Relaxed structures: Pt8Ge3Si5

Biaxial strain was applied to Pt8Ge3Si5 in the (001) plane. Positive strain is tensile. Indices refer to the conventional cell of the ordered crystal (Pm). The atoms and the rest of the lattice relaxed, so that the only stress is the imposed one.

Pt8Ge3Si5 (Pm), relaxed in PBE (Quantum ESPRESSO):
{"group": "Pm", "cell": {"a": 5.713, "b": 3.662, "c": 12.164, "beta": 90.25}, "sites": [["Ge", "1a", 0.1829, 0, 0.2945], ["Ge", "1a", 0.1838, 0, 0.7927], ["Ge", "1b", 0.8165, 0.5, 0.2064], ["Pt", "1a", 0.4921, 0, 0.1448], ["Pt", "1a", 0.4987, 0, 0.6481], ["Pt", "1a", 0.9911, 0, 0.5983], ["Pt", "1a", 0.9996, 0, 0.0892], ["Pt", "1b", 0.5059, 0.5, 0.3536], ["Pt", "1b", 0.5132, 0.5, 0.848], ["Pt", "1b", 0.998, 0.5, 0.4131], ["Pt", "1b", 0.9996, 0.5, 0.9054], ["Si", "1a", 0.6821, 0, 0.9576], ["Si", "1a", 0.6842, 0, 0.4592], ["Si", "1b", 0.3151, 0.5, 0.0391], ["Si", "1b", 0.3188, 0.5, 0.5423], ["Si", "1b", 0.8186, 0.5, 0.7078]]}

Pt8Ge3Si5 (Pm), -1% biaxial strain in the (001) plane, relaxed in PBE (Quantum ESPRESSO):
{"group": "Pm", "cell": {"a": 5.656, "b": 3.626, "c": 12.295, "beta": 90.11}, "sites": [["Ge", "1a", 0.1824, 0, 0.7915], ["Ge", "1a", 0.1827, 0, 0.2933], ["Ge", "1b", 0.8167, 0.5, 0.2075], ["Pt", "1a", 0.0002, 0, 0.0888], ["Pt", "1a", 0.493, 0, 0.1447], ["Pt", "1a", 0.5, 0, 0.6483], ["Pt", "1a", 0.9933, 0, 0.598], ["Pt", "1b", 0.5055, 0.5, 0.3541], ["Pt", "1b", 0.5117, 0.5, 0.8482], ["Pt", "1b", 0.9978, 0.5, 0.4133], ["Pt", "1b", 0.9988, 0.5, 0.9055], ["Si", "1a", 0.6817, 0, 0.9582], ["Si", "1a", 0.6848, 0, 0.4603], ["Si", "1b", 0.3148, 0.5, 0.0383], ["Si", "1b", 0.3191, 0.5, 0.5417], ["Si", "1b", 0.8176, 0.5, 0.7084]]}

Pt8Ge3Si5 (Pm), -0.5% biaxial strain in the (001) plane, relaxed in PBE (Quantum ESPRESSO):
{"group": "Pm", "cell": {"a": 5.685, "b": 3.644, "c": 12.228, "beta": 90.18}, "sites": [["Ge", "1a", 0.1828, 0, 0.2939], ["Ge", "1a", 0.1831, 0, 0.7921], ["Ge", "1b", 0.8166, 0.5, 0.207], ["Pt", "1a", 0.4926, 0, 0.1447], ["Pt", "1a", 0.4994, 0, 0.6482], ["Pt", "1a", 0.9922, 0, 0.5981], ["Pt", "1a", 0.9999, 0, 0.089], ["Pt", "1b", 0.5056, 0.5, 0.3538], ["Pt", "1b", 0.5124, 0.5, 0.8481], ["Pt", "1b", 0.9979, 0.5, 0.4132], ["Pt", "1b", 0.9991, 0.5, 0.9055], ["Si", "1a", 0.6819, 0, 0.9579], ["Si", "1a", 0.6845, 0, 0.4597], ["Si", "1b", 0.3149, 0.5, 0.0387], ["Si", "1b", 0.3189, 0.5, 0.542], ["Si", "1b", 0.8181, 0.5, 0.7081]]}

Pt8Ge3Si5 (Pm), +0.5% biaxial strain in the (001) plane, relaxed in PBE (Quantum ESPRESSO):
{"group": "Pm", "cell": {"a": 5.742, "b": 3.68, "c": 12.101, "beta": 90.31}, "sites": [["Ge", "1a", 0.1829, 0, 0.2951], ["Ge", "1a", 0.1844, 0, 0.7932], ["Ge", "1b", 0.8164, 0.5, 0.2059], ["Pt", "1a", 0.4915, 0, 0.1448], ["Pt", "1a", 0.4979, 0, 0.6479], ["Pt", "1a", 0.9898, 0, 0.5984], ["Pt", "1a", 0.9992, 0, 0.0894], ["Pt", "1b", 0.0001, 0.5, 0.9054], ["Pt", "1b", 0.5063, 0.5, 0.3534], ["Pt", "1b", 0.5141, 0.5, 0.8479], ["Pt", "1b", 0.9981, 0.5, 0.413], ["Si", "1a", 0.6823, 0, 0.9573], ["Si", "1a", 0.6839, 0, 0.4587], ["Si", "1b", 0.3153, 0.5, 0.0394], ["Si", "1b", 0.3187, 0.5, 0.5426], ["Si", "1b", 0.8191, 0.5, 0.7075]]}

Pt8Ge3Si5 (Pm), +1% biaxial strain in the (001) plane, relaxed in PBE (Quantum ESPRESSO):
{"group": "Pm", "cell": {"a": 5.77, "b": 3.699, "c": 12.04, "beta": 90.38}, "sites": [["Ge", "1a", 0.1829, 0, 0.2957], ["Ge", "1a", 0.1849, 0, 0.7938], ["Ge", "1b", 0.8164, 0.5, 0.2054], ["Pt", "1a", 0.4908, 0, 0.1448], ["Pt", "1a", 0.497, 0, 0.6477], ["Pt", "1a", 0.9885, 0, 0.5985], ["Pt", "1a", 0.9987, 0, 0.0896], ["Pt", "1b", 0.0007, 0.5, 0.9055], ["Pt", "1b", 0.5067, 0.5, 0.3531], ["Pt", "1b", 0.5151, 0.5, 0.8478], ["Pt", "1b", 0.9984, 0.5, 0.413], ["Si", "1a", 0.6823, 0, 0.9569], ["Si", "1a", 0.6835, 0, 0.4583], ["Si", "1b", 0.3156, 0.5, 0.0397], ["Si", "1b", 0.3188, 0.5, 0.5428], ["Si", "1b", 0.8197, 0.5, 0.7072]]}

Pt8Ge3Si5 (Pm), +1% biaxial strain in the (001) plane, other dimensions held, relaxed in PBE (Quantum ESPRESSO):
{"group": "Pm", "cell": {"a": 5.77, "b": 3.699, "c": 12.164, "beta": 90.25}, "sites": [["Ge", "1a", 0.1839, 0, 0.2953], ["Ge", "1a", 0.185, 0, 0.7932], ["Ge", "1b", 0.8157, 0.5, 0.2058], ["Pt", "1a", 0.4894, 0, 0.1439], ["Pt", "1a", 0.4957, 0, 0.6472], ["Pt", "1a", 0.9875, 0, 0.5988], ["Pt", "1a", 0.9972, 0, 0.0895], ["Pt", "1b", 0.0019, 0.5, 0.9054], ["Pt", "1b", 0.5083, 0.5, 0.354], ["Pt", "1b", 0.5163, 0.5, 0.8482], ["Pt", "1b", 0.9999, 0.5, 0.4132], ["Si", "1a", 0.683, 0, 0.9572], ["Si", "1a", 0.685, 0, 0.4588], ["Si", "1b", 0.3143, 0.5, 0.0393], ["Si", "1b", 0.3184, 0.5, 0.5425], ["Si", "1b", 0.8187, 0.5, 0.7076]]}
